Trigonal Pd3AgCuIn from first principles

This crystal was modelled from Ni3AgCuIn (P3m1; itself made from Ni2In by substitution) by replacing Ni by Pd.

Method
We optimised the atoms and lattice with plane-wave PBEsol in VASP, keeping the symmetry. For comparison we relaxed it with the machine-learned potential MACE-MPA-0.

Computing times, on virtual CPUs of a shared server
Method | k-points | One run
PBEsol (VASP) | 10×10×7 | 2.2 min on 1 CPU
MACE-MPA-0 | n/a | under 1 s on 1 CPU
One run is the wall time to compute the 6-atom cell from scratch, at fixed geometry with those k-points, plus any analysis of its bands, orbitals and charges, which differs between methods.

A machine-learned potential finds that this structure, once disturbed, distorts and gains at least 13 meV per atom. The density of states is a broadened average over interpolated bands, and can be 20% or more from the value at the Fermi level itself.

Structure
The crystal is trigonal (P3m1). Its primitive cell in extended XYZ format, in Å:
6
Lattice="4.406 0 0 -2.203 3.8157 0 0 0 5.4228" pbc="T T T"
Pd 0 0 2.754
Pd 2.203 1.272 4.547
Pd 0 2.544 0.821
Cu 0 0 0.072
Ag 2.203 1.272 1.774
In 0 2.544 3.589

Properties
Method | Formation energy (eV/atom) | Volume per atom (Å³) | Density of states at E_F (states/eV per atom)
PBEsol | −0.279 | 15.19 | 0.36
MACE-MPA-0 | −0.280 | 16.14 | n/a

It has no band gap in PBEsol.

Stability
At 0 K, MACE-MPA-0 finds almost no stiffness against one strain.